Relaxed structures: SnSi4Ge5

Shear strain was applied to SnSi4Ge5 between [100] and [001]. The strain is the decrease of the right angle between them, in hundredths of a radian. Indices refer to the conventional cell of the ordered crystal (Imm2). On the tetragonal axes of the simpler crystal in which Si and Ge aren't told apart, [001] is of the type <001> and [100] is of the type <100>. Only the atoms relaxed in the strained cells.

SnSi4Ge5 (Imm2), relaxed in PBEsol (VASP):
{"group": "Imm2", "cell": {"a": 4.002, "b": 4.003, "c": 28.244}, "sites": [["Ge", "2a", 0, 0, 0.2959], ["Ge", "2a", 0, 0, 0.5031], ["Ge", "2a", 0, 0, 0.6999], ["Ge", "2b", 0, 0.5, 0.1494], ["Ge", "2b", 0, 0.5, 0.5536], ["Si", "2a", 0, 0, 0.1015], ["Si", "2b", 0, 0.5, 0.3438], ["Si", "2b", 0, 0.5, 0.7477], ["Si", "2b", 0, 0.5, 0.9554], ["Sn", "2a", 0, 0, 0.8996]]}

SnSi4Ge5 (Imm2), +2.25% shear strain between [100] and [001], relaxed in r2SCAN (VASP):
{"group": "Cm", "cell": {"a": 28.516, "b": 4.008, "c": 4.004, "beta": 96.78}, "sites": [["Ge", "2a", 0.2041, 0.5, 0.7075], ["Ge", "2a", 0.3001, 0, 0.3021], ["Ge", "2a", 0.3506, 0, 0.8485], ["Ge", "2a", 0.4464, 0.5, 0.4432], ["Ge", "2a", 0.4969, 0, 0.4965], ["Si", "2a", 0.0446, 0.5, 0.0405], ["Si", "2a", 0.1562, 0, 0.6558], ["Si", "2a", 0.2523, 0.5, 0.2521], ["Si", "2a", 0.3985, 0.5, 0.899], ["Sn", "2a", 0.1004, 0, 0.1049]]}

SnSi4Ge5 (Imm2), +2.25% shear strain between [100] and [001], relaxed in PBEsol (VASP):
{"group": "Cm", "cell": {"a": 28.434, "b": 4.002, "c": 4.003, "beta": 96.8}, "sites": [["Ge", "2a", 0.0031, 0.5, 0.5036], ["Ge", "2a", 0.0536, 0, 0.5572], ["Ge", "2a", 0.1494, 0.5, 0.1517], ["Ge", "2a", 0.1999, 0.5, 0.6977], ["Ge", "2a", 0.2959, 0, 0.2918], ["Si", "2a", 0.1015, 0, 0.1011], ["Si", "2a", 0.2477, 0, 0.7476], ["Si", "2a", 0.3438, 0.5, 0.3444], ["Si", "2a", 0.4554, 0, 0.9599], ["Sn", "2a", 0.3996, 0.5, 0.8951]]}

SnSi4Ge5 (Imm2), +4.5% shear strain between [100] and [001], relaxed in r2SCAN (VASP):
{"group": "Cm", "cell": {"a": 28.432, "b": 4.008, "c": 4.005, "beta": 95.51}, "sites": [["Ge", "2a", 0.204, 0.5, 0.7108], ["Ge", "2a", 0.3, 0, 0.3043], ["Ge", "2a", 0.3506, 0, 0.8466], ["Ge", "2a", 0.4464, 0.5, 0.4401], ["Ge", "2a", 0.4969, 0, 0.4961], ["Si", "2a", 0.0446, 0.5, 0.0365], ["Si", "2a", 0.1563, 0, 0.6552], ["Si", "2a", 0.2523, 0.5, 0.2518], ["Si", "2a", 0.3985, 0.5, 0.8995], ["Sn", "2a", 0.1003, 0, 0.1093]]}

SnSi4Ge5 (Imm2), +4.5% shear strain between [100] and [001], relaxed in PBEsol (VASP):
{"group": "Cm", "cell": {"a": 28.35, "b": 4.002, "c": 4.003, "beta": 95.53}, "sites": [["Ge", "2a", 0.0031, 0.5, 0.5042], ["Ge", "2a", 0.0536, 0, 0.5607], ["Ge", "2a", 0.1494, 0.5, 0.1538], ["Ge", "2a", 0.2, 0.5, 0.6953], ["Ge", "2a", 0.2959, 0, 0.288], ["Si", "2a", 0.1015, 0, 0.1006], ["Si", "2a", 0.2477, 0, 0.7477], ["Si", "2a", 0.3437, 0.5, 0.345], ["Si", "2a", 0.4554, 0, 0.9643], ["Sn", "2a", 0.3997, 0.5, 0.8904]]}

SnSi4Ge5 (Imm2), +6.75% shear strain between [100] and [001], relaxed in r2SCAN (VASP):
{"group": "Cm", "cell": {"a": 28.351, "b": 4.008, "c": 4.006, "beta": 94.24}, "sites": [["Ge", "2a", 0.204, 0.5, 0.7143], ["Ge", "2a", 0.3, 0, 0.3064], ["Ge", "2a", 0.3507, 0, 0.8444], ["Ge", "2a", 0.4464, 0.5, 0.4367], ["Ge", "2a", 0.4968, 0, 0.4959], ["Si", "2a", 0.0447, 0.5, 0.0327], ["Si", "2a", 0.1563, 0, 0.6547], ["Si", "2a", 0.2524, 0.5, 0.2516], ["Si", "2a", 0.3984, 0.5, 0.8997], ["Sn", "2a", 0.1002, 0, 0.1136]]}

SnSi4Ge5 (Imm2), +6.75% shear strain between [100] and [001], relaxed in PBEsol (VASP):
{"group": "Cm", "cell": {"a": 28.269, "b": 4.002, "c": 4.005, "beta": 94.26}, "sites": [["Ge", "2a", 0.0031, 0.5, 0.5052], ["Ge", "2a", 0.0535, 0, 0.5641], ["Ge", "2a", 0.1493, 0.5, 0.1559], ["Ge", "2a", 0.2, 0.5, 0.6928], ["Ge", "2a", 0.296, 0, 0.2843], ["Si", "2a", 0.1016, 0, 0.0999], ["Si", "2a", 0.2477, 0, 0.7481], ["Si", "2a", 0.3437, 0.5, 0.3451], ["Si", "2a", 0.4552, 0, 0.9693], ["Sn", "2a", 0.3998, 0.5, 0.8853]]}
